Relaxed structures: Pd2SeTe

Films of Pd2SeTe with (11-20) faces were cut to different thicknesses. Each has the bulk's composition, and bare surfaces. The in-plane lattice was held at the bulk's, and all atoms relaxed.

Pd2SeTe (P-6m2), relaxed in PBE (Quantum ESPRESSO):
{"group": "P-6m2", "cell": {"a": 4.071, "c": 5.741}, "sites": [["Pd", "2i", "2/3", "1/3", 0.2446], ["Se", "1a", 0, 0, 0], ["Te", "1d", "1/3", "2/3", 0.5]]}

The (11-20) surface of Pd2SeTe (P-6m2), 4.1 Å film, relaxed in PBE (Quantum ESPRESSO):
8
Lattice="5.7445 0 0 0 7.0488 0 0 0 15.0303" pbc="T T F"
Te 2.872 0.585 6.106
Se 0 4.114 6.454
Pd 1.419 2.35 7.512
Pd 4.325 2.35 7.512
Pd 1.419 5.874 7.518
Pd 4.325 5.874 7.518
Se 0 0.589 8.576
Te 2.872 4.11 8.925

The (11-20) surface of Pd2SeTe (P-6m2), 6.1 Å film, relaxed in PBE (Quantum ESPRESSO):
12
Lattice="5.7445 0 0 0 7.0488 0 0 0 17.0607" pbc="T T F"
Te 2.872 1.056 6.512
Se 0 3.717 6.601
Pd 1.398 5.872 6.747
Pd 4.346 5.872 6.747
Se 0 0.108 8.53
Pd 1.412 2.298 8.53
Pd 4.332 2.298 8.53
Te 2.872 4.552 8.53
Pd 1.398 5.872 10.314
Pd 4.346 5.872 10.314
Te 2.872 1.056 10.549
Se 0 3.717 10.459

The (11-20) surface of Pd2SeTe (P-6m2), 8.1 Å film, relaxed in PBE (Quantum ESPRESSO):
16
Lattice="5.7445 0 0 0 7.0488 0 0 0 19.091" pbc="T T F"
Te 2.872 1.021 6.384
Se 0 3.793 6.562
Pd 1.412 5.874 6.89
Pd 4.333 5.874 6.89
Pd 1.405 2.324 8.372
Pd 4.34 2.324 8.372
Se 0 0.031 8.724
Te 2.872 4.603 8.742
Te 2.872 1.079 10.349
Se 0 3.555 10.367
Pd 1.405 5.849 10.719
Pd 4.34 5.849 10.719
Pd 1.412 2.35 12.201
Pd 4.333 2.35 12.201
Se 0 0.269 12.529
Te 2.872 4.546 12.707
